Relaxed structures: Na3BiO4

One point defect at a time was put into Na3BiO4: O vacancy (4-fold site); Na vacancy (site 3 of 3); Bi vacancy. The perfect cell has 32 atoms. Its lattice was held, and the atoms relaxed.

Na3BiO4 (P2/c), relaxed in r2SCAN (VASP):
{"group": "P2/c", "cell": {"a": 5.827, "b": 6.668, "c": 5.652, "beta": 109.77}, "sites": [["Bi", "2e", 0, 0.1378, 0.25], ["Na", "2e", 0, 0.3813, 0.75], ["Na", "2f", 0.5, 0.1295, 0.75], ["Na", "2f", 0.5, 0.3986, 0.25], ["O", "4g", 0.21, 0.1015, 0.9985], ["O", "4g", 0.236, 0.3477, 0.4699]]}

Na3BiO4 (P2/c), relaxed in PBEsol (VASP):
{"group": "P2/c", "cell": {"a": 5.872, "b": 6.707, "c": 5.676, "beta": 109.86}, "sites": [["Bi", "2e", 0, 0.1364, 0.25], ["Na", "2e", 0, 0.3819, 0.75], ["Na", "2f", 0.5, 0.1292, 0.75], ["Na", "2f", 0.5, 0.3962, 0.25], ["O", "4g", 0.2089, 0.1013, 0.9992], ["O", "4g", 0.236, 0.3459, 0.468]]}

A neutral O vacancy (4-fold site) in Na3BiO4 (P2/c), 32-atom cell, relaxed in r2SCAN (VASP):
31
Lattice="3.9124 0 5.3209 0 6.6679 0 -7.7416 0 5.3158" pbc="T T T"
Na -0.492 4.074 1.298
Bi -0.339 0.885 1.428
O 0.554 2.423 2.59
O -2.327 0.676 2.792
O -2.402 4.357 2.777
Na -4.412 0.887 4.006
Na -1.393 2.569 3.989
Na -4.397 3.981 3.967
Bi -1.649 5.806 4.037
Na 1.553 0.93 4.067
Na 1.582 3.907 4.104
O -0.481 4.455 5.033
O -6.465 0.655 5.177
O -6.337 4.348 5.16
O 2.602 5.842 5.153
O -0.725 0.696 5.31
O -3.22 5.966 5.363
O -3.329 2.341 5.471
O 2.548 2.24 5.595
Na -5.182 5.798 6.495
Na 0.551 5.83 6.578
Bi -2.413 0.965 6.689
Na -5.289 2.71 6.666
Na -2.378 4.137 6.659
Na 0.6 2.532 6.77
O -1.427 2.368 7.818
O -4.146 0.704 7.935
O -1.673 6.012 7.924
O -4.287 4.333 8.062
Na -3.353 2.532 9.327
Bi -3.404 5.737 9.29

A neutral O vacancy (4-fold site) in Na3BiO4 (P2/c), 32-atom cell, relaxed in PBEsol (VASP):
31
Lattice="3.9422 0 5.3392 0 6.7075 0 -7.8024 0 5.3355" pbc="T T T"
Na -0.497 4.091 1.311
Bi -0.366 0.888 1.42
O 0.56 2.413 2.592
O -2.332 0.679 2.79
O -2.425 4.395 2.794
Na -4.449 0.889 4.029
Na -1.415 2.589 4
Na -4.438 4.017 3.966
Na 1.572 0.936 4.077
Na 1.591 3.947 4.106
Bi -1.659 5.849 4.051
O -0.471 4.495 5.028
O -6.525 0.654 5.212
O -6.382 4.381 5.174
O 2.644 5.895 5.188
O -0.74 0.699 5.332
O -3.235 6.003 5.385
O -3.358 2.34 5.504
O 2.554 2.261 5.614
Na -5.219 5.833 6.525
Na 0.563 5.866 6.591
Bi -2.429 0.958 6.714
Na -5.331 2.706 6.692
Na -2.411 4.154 6.687
Na 0.594 2.541 6.783
O -1.436 2.369 7.837
O -4.164 0.702 7.969
O -1.691 6.044 7.962
O -4.325 4.369 8.107
Bi -3.424 5.778 9.327
Na -3.381 2.55 9.363

A neutral Na vacancy (site 3 of 3) in Na3BiO4 (P2/c), 32-atom cell, spin-polarized, relaxed in r2SCAN (VASP):
31
Lattice="3.9124 0 5.3209 0 6.6679 0 -7.7416 0 5.3158" pbc="T T T"
Bi -0.479 0.759 1.33
Na -0.479 4.214 1.33
O 0.336 2.389 2.346
O -2.169 0.665 2.648
O 0.271 5.949 2.661
O -2.381 4.369 2.825
Na -4.349 0.859 3.987
Na -1.437 2.53 3.97
Na -4.349 4.011 3.987
Na 1.478 4.2 3.99
Bi -1.434 5.746 4.024
O -6.318 4.369 5.15
O -0.474 4.328 5.166
O -6.53 0.665 5.326
O -0.723 0.678 5.327
O 2.684 5.949 5.319
O -3.15 5.981 5.327
O -3.359 2.318 5.475
O 2.619 2.389 5.634
Bi -2.393 0.927 6.648
Na 0.519 2.605 6.607
Na -2.393 4.115 6.648
Na 0.515 5.813 6.629
Na -5.305 2.605 6.689
Na -5.301 5.813 6.666
O -1.427 2.318 7.821
O -4.064 0.678 7.969
O -1.636 5.981 7.969
O -4.312 4.328 8.129
Na -3.349 2.53 9.326
Bi -3.352 5.746 9.272

A neutral Na vacancy (site 3 of 3) in Na3BiO4 (P2/c), 32-atom cell, spin-polarized, relaxed in PBEsol (VASP):
31
Lattice="3.9422 0 5.3392 0 6.7075 0 -7.8024 0 5.3355" pbc="T T T"
Bi -0.483 0.769 1.334
Na -0.483 4.23 1.334
O 0.344 2.391 2.355
O -2.181 0.668 2.657
O 0.265 5.992 2.672
O -2.4 4.405 2.844
Na -4.384 0.859 4.002
Na -1.447 2.549 3.986
Na -4.384 4.049 4.002
Na 1.489 4.221 4.004
Bi -1.445 5.793 4.035
O -6.367 4.405 5.16
O -0.476 4.368 5.174
O -6.587 0.668 5.348
O -0.734 0.682 5.349
O -3.166 6.016 5.342
O 2.712 5.992 5.336
O -3.391 2.319 5.507
O 2.633 2.391 5.653
Na 0.52 2.602 6.618
Na 0.525 5.852 6.648
Bi -2.413 0.92 6.672
Na -5.345 2.602 6.725
Na -2.413 4.133 6.672
Na -5.35 5.852 6.695
O -1.434 2.319 7.836
O -4.091 0.682 7.994
O -1.659 6.016 8.002
O -4.35 4.368 8.17
Bi -3.38 5.793 9.309
Na -3.378 2.549 9.358

A neutral Bi vacancy in Na3BiO4 (P2/c), 32-atom cell, spin-polarized, relaxed in r2SCAN (VASP):
31
Lattice="3.9124 0 5.3209 0 6.6679 0 -7.7416 0 5.3158" pbc="T T T"
Bi -0.397 0.852 1.384
Na -0.489 4.142 1.398
O -2.251 0.892 2.454
O 0.504 2.309 2.53
O 0.407 5.97 2.573
O -2.453 4.205 2.669
Na -4.272 0.832 3.905
Na 1.387 4.137 3.901
Na -1.436 2.583 3.989
Na 1.401 0.832 4.073
Na -4.259 4.137 4.076
O -6.303 4.327 5.149
O -6.494 0.678 5.289
O -0.419 4.205 5.309
O 2.708 5.978 5.332
O -3.376 2.309 5.448
O -3.279 5.97 5.404
O -0.621 0.892 5.523
O 2.491 2.273 5.558
Bi -2.475 0.852 6.593
Na 0.52 2.615 6.649
Na -5.307 2.652 6.647
Na -2.383 4.142 6.58
Na -5.307 5.79 6.647
Na 0.52 5.839 6.649
O -1.45 2.273 7.74
O -4.119 0.678 8.004
O -1.668 5.978 7.966
O -4.31 4.327 8.145
Na -3.351 2.527 9.307
Bi -3.351 5.736 9.307

A neutral Bi vacancy in Na3BiO4 (P2/c), 32-atom cell, spin-polarized, relaxed in PBEsol (VASP):
31
Lattice="3.9422 0 5.3392 0 6.7075 0 -7.8024 0 5.3355" pbc="T T T"
Bi -0.412 0.823 1.413
Na -0.482 4.177 1.401
O -2.254 0.894 2.437
O 0.505 2.322 2.531
O -2.469 4.192 2.647
O 0.432 6.014 2.568
Na -4.265 0.828 3.901
Na 1.379 4.217 3.921
Na -1.448 2.556 4.003
Na 1.37 0.828 4.105
Na -4.274 4.217 4.085
O -6.348 4.373 5.147
O -6.574 0.702 5.31
O 2.725 6.016 5.336
O -0.426 4.192 5.359
O -3.327 6.014 5.438
O -3.4 2.322 5.475
O -0.641 0.894 5.569
O 2.534 2.285 5.575
Bi -2.483 0.823 6.594
Na -2.413 4.177 6.605
Na -5.349 2.64 6.671
Na 0.524 2.569 6.673
Na -5.349 5.843 6.671
Na 0.524 5.871 6.673
O -1.487 2.285 7.77
O -4.123 0.702 8.031
O -1.678 6.016 8.009
O -4.349 4.373 8.194
Na -3.378 2.558 9.34
Bi -3.378 5.801 9.34
